Relaxed structures: RbNa5As2

Biaxial strain was applied to RbNa5As2 in the (010) plane. Positive strain is tensile. Indices refer to the conventional cell of the ordered crystal (Immm). The atoms and the rest of the lattice relaxed, so that the only stress is the imposed one.

RbNa5As2 (Immm), relaxed in r2SCAN (VASP):
{"group": "Immm", "cell": {"a": 4.983, "b": 8.915, "c": 11.463}, "sites": [["As", "4j", 0, 0.5, 0.2455], ["Na", "2d", 0, 0.5, 0], ["Na", "8l", 0, 0.1756, 0.3031], ["Rb", "2a", 0, 0, 0]]}

RbNa5As2 (Immm), -1% biaxial strain in the (010) plane, relaxed in HSE06 (VASP):
{"group": "Immm", "cell": {"a": 4.939, "b": 8.976, "c": 11.365}, "sites": [["As", "4j", 0, 0.5, 0.2477], ["Na", "2d", 0, 0.5, 0], ["Na", "8l", 0, 0.1757, 0.303], ["Rb", "2a", 0, 0, 0]]}

RbNa5As2 (Immm), -1% biaxial strain in the (010) plane, relaxed in PBEsol (VASP):
{"group": "Immm", "cell": {"a": 4.908, "b": 8.962, "c": 11.198}, "sites": [["As", "4j", 0, 0.5, 0.2508], ["Na", "2d", 0, 0.5, 0], ["Na", "8l", 0, 0.1764, 0.307], ["Rb", "2a", 0, 0, 0]]}

RbNa5As2 (Immm), -1% biaxial strain in the (010) plane, relaxed in r2SCAN (VASP):
{"group": "Immm", "cell": {"a": 4.934, "b": 8.949, "c": 11.351}, "sites": [["As", "4j", 0, 0.5, 0.2473], ["Na", "2d", 0, 0.5, 0], ["Na", "8l", 0, 0.1754, 0.3027], ["Rb", "2a", 0, 0, 0]]}

RbNa5As2 (Immm), -0.5% biaxial strain in the (010) plane, relaxed in HSE06 (VASP):
{"group": "Immm", "cell": {"a": 4.964, "b": 8.961, "c": 11.422}, "sites": [["As", "4j", 0, 0.5, 0.2469], ["Na", "2d", 0, 0.5, 0], ["Na", "8l", 0, 0.1757, 0.3026], ["Rb", "2a", 0, 0, 0]]}

RbNa5As2 (Immm), -0.5% biaxial strain in the (010) plane, relaxed in PBEsol (VASP):
{"group": "Immm", "cell": {"a": 4.932, "b": 8.947, "c": 11.254}, "sites": [["As", "4j", 0, 0.5, 0.25], ["Na", "2d", 0, 0.5, 0], ["Na", "8l", 0, 0.1764, 0.3065], ["Rb", "2a", 0, 0, 0]]}

RbNa5As2 (Immm), -0.5% biaxial strain in the (010) plane, relaxed in r2SCAN (VASP):
{"group": "Immm", "cell": {"a": 4.959, "b": 8.933, "c": 11.408}, "sites": [["As", "4j", 0, 0.5, 0.2464], ["Na", "2d", 0, 0.5, 0], ["Na", "8l", 0, 0.1755, 0.3027], ["Rb", "2a", 0, 0, 0]]}

RbNa5As2 (Immm), +0.5% biaxial strain in the (010) plane, relaxed in HSE06 (VASP):
{"group": "Immm", "cell": {"a": 5.014, "b": 8.931, "c": 11.537}, "sites": [["As", "4j", 0, 0.5, 0.2453], ["Na", "2d", 0, 0.5, 0], ["Na", "8l", 0, 0.1758, 0.3016], ["Rb", "2a", 0, 0, 0]]}

RbNa5As2 (Immm), +0.5% biaxial strain in the (010) plane, relaxed in PBEsol (VASP):
{"group": "Immm", "cell": {"a": 4.982, "b": 8.919, "c": 11.368}, "sites": [["As", "4j", 0, 0.5, 0.2484], ["Na", "2d", 0, 0.5, 0], ["Na", "8l", 0, 0.1764, 0.3055], ["Rb", "2a", 0, 0, 0]]}

RbNa5As2 (Immm), +0.5% biaxial strain in the (010) plane, relaxed in r2SCAN (VASP):
{"group": "Immm", "cell": {"a": 5.009, "b": 8.898, "c": 11.523}, "sites": [["As", "4j", 0, 0.5, 0.2446], ["Na", "2d", 0, 0.5, 0], ["Na", "8l", 0, 0.1759, 0.3025], ["Rb", "2a", 0, 0, 0]]}

RbNa5As2 (Immm), +1% biaxial strain in the (010) plane, relaxed in HSE06 (VASP):
{"group": "Immm", "cell": {"a": 5.039, "b": 8.917, "c": 11.595}, "sites": [["As", "4j", 0, 0.5, 0.2445], ["Na", "2d", 0, 0.5, 0], ["Na", "8l", 0, 0.1759, 0.3011], ["Rb", "2a", 0, 0, 0]]}

RbNa5As2 (Immm), +1% biaxial strain in the (010) plane, relaxed in PBEsol (VASP):
{"group": "Immm", "cell": {"a": 5.007, "b": 8.905, "c": 11.424}, "sites": [["As", "4j", 0, 0.5, 0.2476], ["Na", "2d", 0, 0.5, 0], ["Na", "8l", 0, 0.1765, 0.305], ["Rb", "2a", 0, 0, 0]]}

RbNa5As2 (Immm), +1% biaxial strain in the (010) plane, relaxed in r2SCAN (VASP):
{"group": "Immm", "cell": {"a": 5.034, "b": 8.88, "c": 11.58}, "sites": [["As", "4j", 0, 0.5, 0.2438], ["Na", "2d", 0, 0.5, 0], ["Na", "8l", 0, 0.1762, 0.302], ["Rb", "2a", 0, 0, 0]]}

RbNa5As2 (Immm), +1% biaxial strain in the (010) plane, other dimensions held, relaxed in HSE06 (VASP):
{"group": "Immm", "cell": {"a": 5.039, "b": 8.948, "c": 11.595}, "sites": [["As", "4j", 0, 0.5, 0.2447], ["Na", "2d", 0, 0.5, 0], ["Na", "8l", 0, 0.1757, 0.3008], ["Rb", "2a", 0, 0, 0]]}

RbNa5As2 (Immm), +1% biaxial strain in the (010) plane, other dimensions held, relaxed in PBEsol (VASP):
{"group": "Immm", "cell": {"a": 5.007, "b": 8.933, "c": 11.424}, "sites": [["As", "4j", 0, 0.5, 0.2478], ["Na", "2d", 0, 0.5, 0], ["Na", "8l", 0, 0.1764, 0.3048], ["Rb", "2a", 0, 0, 0]]}

RbNa5As2 (Immm), +1% biaxial strain in the (010) plane, other dimensions held, relaxed in r2SCAN (VASP):
{"group": "Immm", "cell": {"a": 5.034, "b": 8.915, "c": 11.58}, "sites": [["As", "4j", 0, 0.5, 0.2441], ["Na", "2d", 0, 0.5, 0], ["Na", "8l", 0, 0.1761, 0.3018], ["Rb", "2a", 0, 0, 0]]}
